Computed properties of Zr3Co2RhCu3Si6 (F222)

Zr3Co2RhCu3Si6 was built from ZrRhCuSi2 (I-4m2) by replacing 66.7% of the Rh by Co in an ordered pattern.

How was it computed?
VASP relaxed the cell in r2SCAN, with PBE PAW potentials (Si, Co, Cu, Zr_sv, Rh_pv), a 500 eV cutoff, Gaussian smearing of 0.1 eV. A copy was also relaxed with PBEsol (Quantum ESPRESSO) and the machine-learned potential MACE-MPA-0.

Computing times, on virtual CPUs of a shared Intel Xeon server
Method | k-points | One run
r2SCAN (VASP) | 7×7×7 | not given
r2SCAN (GPAW) | 7×7×7 | 32 min on 8 CPUs
PBEsol (Quantum ESPRESSO) | 7×7×7 | not given
MACE-MPA-0 | n/a | under 1 s on 1 CPU
One run is the wall time to compute the 15-atom cell from scratch, at fixed geometry with those k-points, plus any analysis of its bands, orbitals and charges, which differs between methods.

The properties listed below are for a state with no moment on Co. The density of states is a broadened average over interpolated bands, and can be 20% or more from the value at the Fermi level itself.

What does the calculation predict?
Method | Formation energy (eV/atom) | Volume per atom (Å³) | Bulk modulus (GPa) | Density of states within 0.4 eV of E_F (states/eV per atom)
r2SCAN | −0.654 | 14.10 | n/a | 0.58
PBEsol | −0.719 | 13.88 | n/a | 0.60
MACE-MPA-0 | −0.669 | 14.22 | 161 | n/a

It has no band gap in r2SCAN, and the states at the Fermi level are mainly Co d and Zr d.

What is known of its stability?
At 0 K, MACE-MPA-0 finds no imaginary vibration in a supercell of 60 atoms.

Where are the atoms?
data_Zr3Co2RhCu3Si6
_symmetry_space_group_name_H-M 'F222'
_symmetry_Int_Tables_number 22
_cell_length_a 5.291
_cell_length_b 10.071
_cell_length_c 15.874
_cell_angle_alpha 90
_cell_angle_beta 90
_cell_angle_gamma 90
loop_
_atom_site_label
_atom_site_fract_x
_atom_site_fract_y
_atom_site_fract_z
Si1 0.008 0.1146 0.1636
Si2 0 0.3841 0
Cu1 0.25 0.25 0.5816
Cu2 0.25 0.25 0.25
Zr1 0 0 0.334
Zr2 0 0 0
Co1 0.25 0.25 0.0823
Rh1 0.25 0.25 0.75